Computed properties of Y2TaSbO8 (P2)

Y2TaSbO8 was derived from YTaO4 (P2/c) by replacing 50% of the Ta by Sb in an ordered pattern.

How was it computed?
The geometry is from PBE (GPAW, 800 eV cutoff) under symmetry constraints. Single-point runs followed with the hybrid HSE06@PBE (GPAW). Values from the machine-learned potential MACE-MPA-0+D3(BJ) follow a separate relaxation.

Computing times, on virtual CPUs of a shared server
Method | k-points | One run
PBE (GPAW) | 6×5×5 | 3.8 min on 4 CPUs
r2SCAN (VASP) | 6×5×5 | not given
HSE06@PBE (GPAW) | 3×3×3 | 3.1 min on 4 CPUs
MACE-MPA-0+D3(BJ) | n/a | under 1 s on 1 CPU
One run is the wall time to compute the 12-atom cell from scratch, at fixed geometry with those k-points, plus any analysis of its bands, orbitals and charges, which differs between methods.

Where are the atoms?
data_Y2TaSbO8
_symmetry_space_group_name_H-M 'P2'
_symmetry_Int_Tables_number 3
_cell_length_a 5.154
_cell_length_b 5.593
_cell_length_c 5.338
_cell_angle_alpha 90
_cell_angle_beta 96.47
_cell_angle_gamma 90
loop_
_atom_site_label
_atom_site_fract_x
_atom_site_fract_y
_atom_site_fract_z
O1 0.2476 0.0916 0.3477
O2 0.7582 0.9018 0.1429
O3 0.2781 0.5733 0.2668
O4 0.7254 0.4249 0.2357
Y1 0 0.7861 0.5
Y2 0 0.2231 0
Sb1 0.5 0.3197 0.5
Ta1 0.5 0.688 0

Y has 8 O at 2.25 to 2.76 Å; Ta has 6 O at 1.89 to 2.18 Å; Sb has 6 O at 1.93 to 2.13 Å.

What does the calculation predict?
Band gap (eV): PBE gives 3.39, HSE06@PBE gives 5.11
Formation energy (eV/atom): PBE gives −2.815, MACE-MPA-0+D3(BJ) gives −3.056
Volume per atom (Å³): PBE gives 12.74, MACE-MPA-0+D3(BJ) gives 12.63
Bulk modulus (GPa): MACE-MPA-0+D3(BJ) gives 129
Harmonic-mean electron mass (m_e): PBE gives 1.000

In PBE the gap is direct; the valence edge is mainly O p; the conduction edge is mainly O p and Sb s.

What is known of its stability?
At 0 K, MACE-MPA-0+D3(BJ) finds no imaginary vibration in a supercell of 48 atoms.